Relaxed structures: Co15PdMn8Ga8

A second Pd atom was put on Co sites at different distances from the first, in Pd-doped Co2MnGa. All runs used one cell of 32 atoms, in which the atoms and the lattice relaxed.

Co15PdMn8Ga8 (F-43m), spin-polarized, relaxed in PBEsol:
{"group": "F-43m", "cell": {"a": 11.333}, "sites": [["Co", "4b", 0, 0, 0.5], ["Co", "4c", 0.25, 0.25, 0.25], ["Co", "4d", 0.25, 0.25, 0.75], ["Co", "24f", 0, 0, 0.2502], ["Co", "24g", 0.0001, 0.25, 0.25], ["Ga", "16e", 0.1244, 0.1244, 0.3756], ["Ga", "16e", 0.1281, 0.1281, 0.8719], ["Mn", "16e", 0.1248, 0.1248, 0.6248], ["Mn", "16e", 0.1288, 0.1288, 0.1288], ["Pd", "4a", 0, 0, 0]]}

Co7PdMn4Ga4 (Immm), close pair, spin-polarized, relaxed in PBEsol:
{"group": "Immm", "cell": {"a": 8.061, "b": 8.063, "c": 11.39}, "sites": [["Co", "4i", 0, 0, 0.1252], ["Co", "4i", 0, 0, 0.375], ["Co", "4j", 0, 0.5, 0.3751], ["Co", "16o", 0.2498, 0.2501, 0.375], ["Ga", "4g", 0, 0.238, 0], ["Ga", "4h", 0, 0.2525, 0.5], ["Ga", "8m", 0.2449, 0, 0.2462], ["Mn", "4e", 0.249, 0.5, 0.5], ["Mn", "4f", 0.2358, 0, 0.5], ["Mn", "8l", 0, 0.2427, 0.2542], ["Pd", "4j", 0, 0.5, 0.1252]]}

Co7PdMn4Ga4 (Amm2), middle pair, spin-polarized, relaxed in PBEsol:
{"group": "Amm2", "cell": {"a": 4.024, "b": 8.057, "c": 11.422}, "sites": [["Co", "2b", 0.5, 0, 0.3751], ["Co", "2b", 0.5, 0, 0.625], ["Co", "2b", 0.5, 0, 0.8749], ["Co", "4d", 0, 0.2495, 0.625], ["Co", "4d", 0, 0.2498, 0.875], ["Ga", "2a", 0, 0, 0.257], ["Ga", "2a", 0, 0, 0.7485], ["Ga", "4e", 0.5, 0.2428, 0.4976], ["Mn", "2a", 0, 0, 0.5006], ["Mn", "2a", 0, 0, 0.9914], ["Mn", "4e", 0.5, 0.242, 0.7535], ["Pd", "2b", 0.5, 0, 0.1252]]}

Co7PdMn4Ga4 (Fd-3m), far pair, spin-polarized, relaxed in PBEsol:
{"group": "Fd-3m", "origin": 2, "cell": {"a": 11.404}, "sites": [["Co", "8b", 0.125, 0.125, 0.625], ["Co", "48f", 0.1248, 0.375, 0.875], ["Ga", "32e", 0.0036, 0.0036, 0.7464], ["Mn", "16c", 0, 0, 0], ["Mn", "16d", 0, 0, 0.5], ["Pd", "8a", 0.125, 0.125, 0.125]]}
